Relaxed structures: BN

In a sheet of BN, one N atom in 16 was replaced by C or O. All runs used one cell of 32 atoms, in which the atoms and the in-plane lattice relaxed.

C substituting for N in a sheet of BN, 1 in 16, spin-polarized, relaxed in PBE (VASP):
32
Lattice="10.0991 0 0 -5.0495 8.746 0 0 0 13.0038" pbc="T T F"
C 1.262 0.729 6.502
N 3.814 0.723 6.502
N 6.312 0.73 6.502
N 8.81 0.723 6.502
B -1.263 2.187 6.502
B 1.262 2.243 6.502
B 3.788 2.187 6.502
B 6.312 2.185 6.502
N -0.008 2.941 6.502
N 2.533 2.941 6.502
N 5.049 2.915 6.502
N 7.575 2.915 6.502
B -2.524 4.374 6.502
B -0.004 4.386 6.502
B 2.529 4.386 6.502
B 5.048 4.374 6.502
N -1.263 5.101 6.502
N 1.262 5.107 6.502
N 3.788 5.101 6.502
N 6.312 5.102 6.502
B -1.253 6.549 6.502
B 3.778 6.549 6.502
B -3.787 6.559 6.502
B 1.262 6.56 6.502
N -2.507 7.268 6.502
N 0.004 7.286 6.502
N 2.52 7.286 6.502
N 5.031 7.268 6.502
B -2.476 8.718 6.502
B 0.013 8.743 6.502
B 2.512 8.743 6.502
B 5.001 8.718 6.502

O substituting for N in a sheet of BN, 1 in 16, spin-polarized, relaxed in PBE (VASP):
32
Lattice="10.056 0 0 -5.028 8.7088 0 0 0 13.0038" pbc="T T F"
O 1.257 0.726 6.502
N 3.763 0.728 6.502
N 6.285 0.728 6.502
N 8.807 0.728 6.502
B 1.257 2.224 6.502
B 3.782 2.183 6.502
B 6.285 2.18 6.502
B 8.788 2.183 6.502
N 0.002 2.895 6.502
N 2.512 2.895 6.502
N 5.028 2.903 6.502
N 7.542 2.903 6.502
B 0.001 4.359 6.502
B 2.513 4.359 6.502
B 5.03 4.353 6.502
B 7.54 4.353 6.502
N -1.259 5.079 6.502
N 1.257 5.079 6.502
N 3.773 5.079 6.502
N 6.285 5.08 6.502
B -1.253 6.53 6.502
B 1.257 6.532 6.502
B 3.767 6.53 6.502
B 6.285 6.519 6.502
N -2.52 7.263 6.502
N -0.001 7.258 6.502
N 2.515 7.258 6.502
N 5.034 7.263 6.502
B -2.473 8.685 6.502
B 0.003 8.706 6.502
B 2.511 8.706 6.502
B 4.987 8.685 6.502
